Pd7Al (P-1)

This crystal was modelled from Ag7Al (P-1) by replacing Ag by Pd.

Our DFT code relaxed the cell in r2SCAN, with our DFT code's soft PAW datasets, plane waves to 500 eV, Gaussian smearing of 0.1 eV. That geometry also served for the hybrid HSE06 (our DFT code). A copy was also relaxed with PBEsol (our DFT code) and the machine-learned potential PET-MAD-S 1.6.

Computing times, on virtual CPUs of a shared AMD EPYC server
Method | k-points | One run
r2SCAN (our DFT code) | 8×8×7 | 2.8 min on 2 CPUs
r2SCAN (VASP) | 8×8×7 | not given
PBEsol (our DFT code) | 8×8×7 | 2.3 min on 1 CPU
r2SCAN+SOC (our DFT code) | 8×8×7 | 2.7 min on 6 CPUs
MS-B86bl (VASP) | 8×8×7 | not given
HSE06 (our DFT code) | 7×7×6 | 2.7 min on 6 CPUs
HISS (our DFT code) | 7×7×6 | 2.4 min on 6 CPUs
PET-MAD-S 1.6 | n/a | under 1 s on 1 CPU
One run is the wall time to compute the 8-atom cell from scratch, at fixed geometry with those k-points, plus any analysis of its bands, orbitals and charges, which differs between methods.

HSE06 tends to make a metal's bands too wide and its moments too large, so a GGA is often nearer to measurement. The density of states is a broadened average over interpolated bands, and can be 20% or more from the value at the Fermi level itself.

The crystal is triclinic (P-1). Its primitive cell in fractional coordinates:
a, b, c = 4.757, 4.757, 5.52 Å; α, β, γ = 90.19°, 106.73°, 99.91°
Al 0 0 0.5
Pd 0 0 0
Pd 0.0011 0.501 0.2544
Pd 0.9989 0.499 0.7456
Pd 0.4906 0.2473 0.8693
Pd 0.5094 0.7527 0.1307
Pd 0.4965 0.2453 0.3754
Pd 0.5035 0.7547 0.6246

Property | r2SCAN | HSE06 | PBEsol | PET-MAD-S 1.6
Formation energy (eV/atom) | −0.339 | n/a | −0.339 | −0.335
Volume per atom (Å³) | 14.70 | n/a | 14.39 | 14.70
Bulk modulus (GPa) | n/a | n/a | n/a | 170
Density of states at E_F (states/eV per atom) | 1.15 | 0.82 | 1.22 | n/a
Highest phonon at Γ (cm⁻¹) | n/a | n/a | 245 | 236

It has no band gap in r2SCAN, and the states at the Fermi level are mainly Pd d. It has none in HSE06 or HISS either.

At 0 K, PBEsol finds no imaginary vibration at the zone centre.